Relaxed structures: InGa3Sb4

In InGa3Sb4, every Ga atom was replaced by B or Al. Each began in the structure of InGa3Sb4, and the atoms and the lattice relaxed within its symmetry.

InAl3Sb4 (R3m), held on the lattice of InGa3Sb4, relaxed in LDA:
{"group": "R3m", "cell": {"a": 4.35, "c": 42.666}, "sites": [["Al", "3a", 0, 0, 0.2484], ["Al", "3a", 0, 0, 0.5001], ["Al", "3a", 0, 0, 0.752], ["In", "3a", 0, 0, 0.9994], ["Sb", "3a", 0, 0, 0.1866], ["Sb", "3a", 0, 0, 0.4384], ["Sb", "3a", 0, 0, 0.6906], ["Sb", "3a", 0, 0, 0.9346]]}
